Relaxed structures: WMoSTe3

Sheets with different numbers of (100) layers were taken from layered WMoSTe3, stacked as in the bulk. Indices refer to the conventional cell of the ordered crystal (C2/m). Each sheet stands free in vacuum, and its atoms and in-plane lattice relaxed.

A sheet of WMoSTe3 (C2/m), 1 layer, relaxed in rVV10 (VASP):
6
Lattice="6.0418 0 0 0 3.5036 0 0 0 16.812" pbc="T T F"
Te 4.548 0 6.503
S 1.548 1.752 6.913
Mo 2.48 0 8.382
W 5.647 1.752 8.357
Te 4.558 0 10.191
Te 1.555 1.752 10.32

A sheet of WMoSTe3 (C2/m), 2 layers, relaxed in rVV10 (VASP):
12
Lattice="6.0428 0 0 0 3.5059 0 0 0 24.0285" pbc="T T F"
Te 4.55 0 6.482
S 1.548 1.753 6.892
W 5.647 1.753 8.335
Mo 2.482 0 8.36
Te 4.561 0 10.175
Te 1.555 1.753 10.296
Te 2.554 0 13.733
Te 5.591 1.753 13.853
W 4.506 0 15.693
Mo 1.628 1.753 15.668
S 2.562 0 17.136
Te 5.603 1.753 17.546
